Relaxed structures: TaWMoN3

One point defect at a time was put into TaWMoN3: Ta-on-Mo antisite; C interstitial. The perfect cell has 24 atoms. Its lattice was held, and the atoms relaxed.

TaWMoN3 (R3), relaxed in r2SCAN:
{"group": "R3", "cell": {"a": 5.008, "c": 8.573}, "sites": [["Mo", "3a", 0, 0, 0.5], ["N", "9b", 0.0041, 0.3374, 0.6668], ["Ta", "3a", 0, 0, 0.8324], ["W", "3a", 0, 0, 0.1672]]}

A neutral Ta-on-Mo antisite in TaWMoN3 (R3), 24-atom cell, relaxed in r2SCAN:
{"group": "R3", "cell": {"a": 10.017, "c": 8.573}, "sites": [["Mo", "9b", 0.0014, 0.4981, 0.5006], ["N", "9b", 0.0001, 0.3344, 0.9997], ["N", "9b", 0.0017, 0.8337, 0.3363], ["N", "9b", 0.166, 0.1649, 0.0002], ["N", "9b", 0.168, 0.6695, 0.3305], ["Ta", "3a", 0, 0, 0.4992], ["Ta", "3a", 0, 0, 0.8335], ["Ta", "9b", 0.0029, 0.5008, 0.8325], ["W", "3a", 0, 0, 0.166], ["W", "9b", 0.1653, 0.3342, 0.5007]]}

A neutral Ta-on-Mo antisite in TaWMoN3 (R3), 24-atom cell, relaxed in PBE:
{"group": "R3", "cell": {"a": 10.059, "c": 8.612}, "sites": [["Mo", "9b", 0.0011, 0.4986, 0.5005], ["N", "9b", 0.0009, 0.3334, 0.333], ["N", "9b", 0.0017, 0.8339, 0.3361], ["N", "9b", 0.1659, 0.1648, 0.0002], ["N", "9b", 0.1678, 0.6694, 0.3308], ["Ta", "3a", 0, 0, 0.4994], ["Ta", "3a", 0, 0, 0.8335], ["Ta", "9b", 0.0028, 0.5008, 0.8324], ["W", "3a", 0, 0, 0.1661], ["W", "9b", 0.1658, 0.3345, 0.5007]]}

A neutral C interstitial in TaWMoN3 (R3), 24-atom cell, relaxed in r2SCAN:
25
Lattice="-5.0083 -2.8915 2.8576 5.0083 -2.8915 2.8576 0 5.7831 2.8576" pbc="T T T"
W 0.066 0.018 1.249
C -0.816 -1.46 2.192
N -0.838 1.345 2.736
N -3.246 -0.053 2.825
N 1.674 -0.064 2.82
N -0.723 -1.516 3.488
Ta 0.047 2.776 4.102
Ta 2.516 -1.516 4.219
W -2.449 1.392 4.228
W 2.521 1.376 4.25
Ta -2.517 -1.508 4.323
W 0.096 -3.047 4.363
Mo 0.086 0.03 4.361
N 4.227 1.382 5.541
N -0.838 -4.423 5.641
N -3.282 -0.051 5.646
N -3.273 2.839 5.627
N 1.644 2.872 5.63
N 1.728 -0.108 5.656
N -0.811 1.459 5.668
N -0.86 -1.518 5.81
Mo 2.453 1.402 6.971
Mo 0.034 -2.967 7.075
Ta 0.027 -0.065 7.072
Mo -2.475 1.405 7.09

A neutral C interstitial in TaWMoN3 (R3), 24-atom cell, relaxed in PBE:
25
Lattice="-5.0297 -2.9039 2.8705 5.0297 -2.9039 2.8705 0 5.8078 2.8705" pbc="T T T"
W 0.066 0.019 1.257
C -0.825 -1.463 2.204
N -0.838 1.355 2.748
N -3.266 -0.054 2.835
N 1.681 -0.062 2.833
N -0.724 -1.518 3.505
Ta 0.049 2.79 4.123
Ta 2.528 -1.522 4.236
W -2.461 1.397 4.246
Ta -2.527 -1.514 4.343
W 2.534 1.382 4.27
W 0.094 -3.059 4.38
Mo 0.089 0.03 4.378
N 4.243 1.386 5.567
N -0.841 -4.441 5.664
N 1.735 -0.107 5.681
N -3.294 -0.047 5.672
N -0.812 1.461 5.691
N -3.288 2.848 5.652
N 1.654 2.88 5.657
N -0.864 -1.528 5.837
Mo 2.461 1.405 7.006
Mo 0.031 -2.976 7.109
Ta 0.026 -0.069 7.104
Mo -2.483 1.407 7.12
